Computed properties of MgZnCdO3 (Cm)

MgZnCdO3 was derived from MgZn2O3 (Cm; itself made from ZnO by substitution) by replacing 50% of the Zn by Cd in an ordered pattern.

LDA: plane-wave DFT (VASP), gave the structure
HSE06@PBE: hybrid DFT (GPAW), at the LDA geometry
SevenNet-l3i5: machine-learned potential, relaxed for itself

Computing times, on virtual CPUs of a shared server
Method | k-points | One run
LDA (VASP) | 8×6×8 | not given
r2SCAN (VASP) | 8×6×8 | not given
HSE06@PBE (GPAW) | 5×3×5 | 25 min on 8 CPUs
SevenNet-l3i5 | n/a | under 1 s on 1 CPU
One run is the wall time to compute the 12-atom cell from scratch, at fixed geometry with those k-points, plus any analysis of its bands, orbitals and charges, which differs between methods.

Property | Method and value
Band gap (eV) | LDA gives 0.78, HSE06@PBE gives 2.45
Formation energy (eV/atom) | LDA gives −1.966, SevenNet-l3i5 gives −1.682
Volume per atom (Å³) | LDA gives 12.73, SevenNet-l3i5 gives 13.73
Bulk modulus (GPa) | SevenNet-l3i5 gives 111
Harmonic-mean electron mass (m_e) | LDA gives 0.180
Harmonic-mean hole mass (m_e) | LDA gives 0.58

In LDA the gap is direct; the valence edge is mainly O p and Zn d; the conduction edge is mainly O s and Cd s. Local-orbital PBE in the program CP2K has no result, as it failed a test of convergence.

At 0 K, SevenNet-l3i5 finds no imaginary vibration in a supercell of 48 atoms.

Monoclinic, Cm (No. 8), with a = 17.423 Å, b = 3.297 Å, c = 5.320 Å, β = 90.0°
O 2a (0.5458, 0, 0.138), 2a (0.1127, 0, 0.590), 2a (0.2319, 0, 0.131), 2a (0.7681, 0, 0.633), 2a (0.8872, 0, 0.087), 2a (0.4544, 0, 0.638)
Mg 2a (0.7782, 0, 0.002), 2a (0.4431, 0, 0.001)
Zn 2a (0.5571, 0, 0.501), 2a (0.2213, 0, 0.498)
Cd 2a (0.1134, 0, 0.002), 2a (0.8869, 0, 0.497)

Mg has 4 O at 1.93 to 1.98 Å; Zn has 4 O at 1.93 to 1.97 Å; Cd has 4 O at 2.15 to 2.19 Å.